Relaxed structures: In4AlP2As3

In In4AlP2As3, one In atom in 12 (site 2 of 4) was replaced by Zn, Sn or Hg. All runs used one cell of 30 atoms, in which the atoms and the lattice relaxed.

In4AlP2As3 (Cm), relaxed in r2SCAN (VASP):
{"group": "Cm", "cell": {"a": 7.268, "b": 4.197, "c": 17.347, "beta": 98.04}, "sites": [["Al", "2a", 0.0496, 0, 0.1491], ["As", "2a", 0.1033, 0.5, 0.8096], ["As", "2a", 0.2003, 0, 0.601], ["As", "2a", 0.2977, 0.5, 0.3924], ["In", "2a", 0.1542, 0.5, 0.9628], ["In", "2a", 0.2514, 0, 0.7542], ["In", "2a", 0.3485, 0.5, 0.5455], ["In", "2a", 0.4457, 0, 0.3366], ["P", "2a", 0.0039, 0, 0.0119], ["P", "2a", 0.3955, 0, 0.187]]}

In4AlP2As3 (Cm), relaxed in PBEsol (VASP):
{"group": "Cm", "cell": {"a": 7.247, "b": 4.185, "c": 17.28, "beta": 98.04}, "sites": [["Al", "2a", 0.0496, 0, 0.1496], ["As", "2a", 0.1034, 0.5, 0.8098], ["As", "2a", 0.2001, 0, 0.601], ["As", "2a", 0.2979, 0.5, 0.3922], ["In", "2a", 0.1543, 0.5, 0.9632], ["In", "2a", 0.2515, 0, 0.7543], ["In", "2a", 0.3482, 0.5, 0.5454], ["In", "2a", 0.4458, 0, 0.3362], ["P", "2a", 0.0039, 0, 0.0118], ["P", "2a", 0.3953, 0, 0.1867]]}

Zn substituting for In (site 2 of 4) in In4AlP2As3 (Cm), 1 in 12, relaxed in r2SCAN (VASP):
30
Lattice="-6.2361 -3.6028 0.0037 -6.2339 3.5992 0.0075 2.0933 -1.2086 -17.1911" pbc="T T T"
In -4.138 -2.406 -16.487
In -6.209 1.184 -16.485
In -2.065 1.185 -16.487
As -4.147 -2.272 -13.867
As -6.109 1.126 -13.863
As -2.185 1.126 -13.867
In -6.221 -3.61 -13.015
In -8.3 -0.012 -13.011
Zn -4.143 -0.009 -12.966
As -4.151 -0.005 -10.494
As -6.23 -3.605 -10.36
As -8.308 -0.007 -10.356
In -6.188 -1.184 -9.409
In -2.107 -1.185 -9.414
In -4.148 2.35 -9.409
As -6.232 -1.2 -6.773
As -2.08 -1.2 -6.778
As -4.157 2.395 -6.773
In -8.31 -2.404 -5.758
In -4.154 -2.405 -5.762
In -6.233 1.197 -5.752
P -8.309 -2.405 -3.201
P -4.153 -2.405 -3.204
P -6.232 1.197 -3.193
Al -6.231 -3.602 -2.528
Al -8.311 -0.007 -2.524
Al -4.149 -0.005 -2.53
P -6.233 -3.598 -0.18
P -8.316 -0.007 -0.176
P -4.149 -0.006 -0.181

Zn substituting for In (site 2 of 4) in In4AlP2As3 (Cm), 1 in 12, relaxed in PBEsol (VASP):
30
Lattice="-6.2172 -3.5925 0.0041 -6.2146 3.588 0.0083 2.0885 -1.2058 -17.1278" pbc="T T T"
In -4.123 -2.401 -16.429
In -6.188 1.179 -16.426
In -2.056 1.18 -16.429
As -4.132 -2.26 -13.815
As -6.082 1.117 -13.811
As -2.183 1.118 -13.815
In -6.2 -3.601 -12.973
In -8.272 -0.013 -12.969
Zn -4.127 -0.011 -12.916
As -4.137 -0.006 -10.461
As -6.211 -3.595 -10.326
As -8.282 -0.008 -10.322
In -6.169 -1.181 -9.374
In -2.099 -1.182 -9.379
In -4.135 2.342 -9.374
As -2.074 -1.197 -6.752
As -6.214 -1.196 -6.747
As -4.145 2.388 -6.747
In -8.285 -2.398 -5.73
In -4.142 -2.398 -5.734
In -6.214 1.193 -5.722
P -8.283 -2.398 -3.183
P -4.14 -2.399 -3.188
P -6.212 1.193 -3.174
Al -6.212 -3.592 -2.524
Al -8.286 -0.008 -2.519
Al -4.136 -0.006 -2.526
P -6.215 -3.588 -0.174
P -8.291 -0.008 -0.17
P -4.136 -0.006 -0.176

Sn substituting for In (site 2 of 4) in In4AlP2As3 (Cm), 1 in 12, relaxed in r2SCAN (VASP):
30
Lattice="-6.3294 -3.6521 -0.0014 -6.3313 3.6554 -0.0028 2.1047 -1.2152 -17.1818" pbc="T T T"
In -8.447 -2.428 -16.596
In -4.228 -2.431 -16.594
In -6.342 1.226 -16.599
As -4.224 -2.466 -13.928
As -8.415 -2.414 -13.93
As -6.367 1.241 -13.933
Sn -4.227 0.005 -12.992
In -8.446 0.006 -12.93
In -0.006 0.003 -12.927
As -6.329 -3.651 -10.307
As -8.441 0.001 -10.308
As -4.219 0 -10.315
In -10.551 -1.207 -9.356
In -6.337 -1.219 -9.354
In -2.103 -1.221 -9.352
As -10.551 -1.214 -6.728
As -6.332 -1.216 -6.727
As -2.113 -1.215 -6.724
In -4.222 -2.432 -5.773
In -6.332 1.22 -5.778
In -2.114 1.219 -5.773
P -4.22 -2.435 -3.203
P -6.331 1.22 -3.21
P -2.11 1.219 -3.203
Al -8.44 0.003 -2.58
Al -4.222 0.002 -2.578
Al 0 0 -2.577
P -8.441 0.004 -0.21
P -4.226 0.004 -0.21
P -0.001 0 -0.207

Sn substituting for In (site 2 of 4) in In4AlP2As3 (Cm), 1 in 12, relaxed in PBEsol (VASP):
30
Lattice="-6.3118 -3.6406 -0.002 -6.3149 3.6459 -0.0039 2.0969 -1.2106 -17.1117" pbc="T T T"
In -4.22 -2.42 -16.535
In -6.328 1.225 -16.541
In -2.117 1.222 -16.535
As -4.214 -2.458 -13.878
As -8.393 -2.405 -13.88
As -6.352 1.239 -13.883
In -8.425 0.009 -12.876
Sn -4.218 0.007 -12.943
In -0.008 0.004 -12.872
As -6.311 -3.639 -10.262
As -8.418 0.002 -10.264
As -4.207 0.001 -10.276
In -10.523 -1.204 -9.317
In -6.319 -1.214 -9.315
In -2.098 -1.217 -9.311
As -10.523 -1.208 -6.698
As -6.315 -1.211 -6.696
As -2.108 -1.211 -6.692
In -4.211 -2.424 -5.744
In -6.316 1.219 -5.749
In -2.109 1.217 -5.744
P -8.416 -2.424 -3.187
P -4.208 -2.428 -3.185
P -6.315 1.218 -3.191
Al -8.419 0.004 -2.58
Al -4.211 0.003 -2.579
Al -0.001 0 -2.576
P -8.42 0.005 -0.208
P -4.215 0.005 -0.21
P -0.002 0.001 -0.205

Hg substituting for In (site 2 of 4) in In4AlP2As3 (Cm), 1 in 12, spin-polarized, relaxed in r2SCAN (VASP):
30
Lattice="-6.2735 -3.6317 0.0028 -6.2651 3.6172 0.0056 2.0999 -1.2124 -17.2632" pbc="T T T"
In -8.336 -2.43 -16.611
In -4.166 -2.441 -16.614
In -6.256 1.194 -16.613
As -4.177 -2.409 -13.99
As -6.249 1.19 -13.987
As -2.096 1.195 -13.99
In -8.345 -0.018 -13.036
Hg -4.162 -0.015 -12.958
In 0.014 -0.008 -13.041
As -8.357 -0.011 -10.388
As -4.181 -0.004 -10.357
As 0.003 -0.001 -10.394
In -6.259 -1.217 -9.403
In -2.091 -1.211 -9.411
In -4.17 2.402 -9.403
As -10.453 -1.209 -6.765
As -6.281 -1.219 -6.768
As -2.089 -1.212 -6.775
In -4.18 -2.415 -5.788
In -6.261 1.197 -5.791
In -2.092 1.201 -5.788
P -4.18 -2.421 -3.223
P -6.264 1.199 -3.226
P -2.088 1.203 -3.223
Al -8.354 -0.011 -2.565
Al -4.177 -0.006 -2.563
Al 0.004 -0.004 -2.571
P -8.349 -0.008 -0.213
P -4.182 -0.003 -0.21
P 0.004 -0.009 -0.218

Hg substituting for In (site 2 of 4) in In4AlP2As3 (Cm), 1 in 12, spin-polarized, relaxed in PBEsol (VASP):
30
Lattice="-6.2538 -3.6192 0.0047 -6.2464 3.6063 0.0095 2.1017 -1.2134 -17.2027" pbc="T T T"
In -4.143 -2.441 -16.553
In -8.299 -2.426 -16.548
In -6.229 1.186 -16.55
As -4.158 -2.398 -13.937
As -6.221 1.182 -13.931
As -2.089 1.185 -13.937
In -6.233 -3.63 -12.997
In -8.314 -0.021 -12.992
Hg -4.144 -0.017 -12.932
As -8.328 -0.012 -10.35
As 0.006 -0.003 -10.36
As -4.166 -0.005 -10.338
In -6.233 -1.213 -9.368
In -2.084 -1.207 -9.379
In -4.153 2.389 -9.368
As -2.08 -1.209 -6.75
As -10.418 -1.205 -6.737
As -6.26 -1.216 -6.741
In -4.165 -2.408 -5.756
In -6.24 1.193 -5.757
In -2.084 1.196 -5.756
P -4.164 -2.414 -3.202
P -6.242 1.194 -3.205
P -2.079 1.198 -3.202
Al -8.325 -0.011 -2.555
Al -4.162 -0.007 -2.555
Al 0.006 -0.006 -2.564
P -8.321 -0.007 -0.202
P -4.169 -0.003 -0.201
P 0.005 -0.012 -0.212
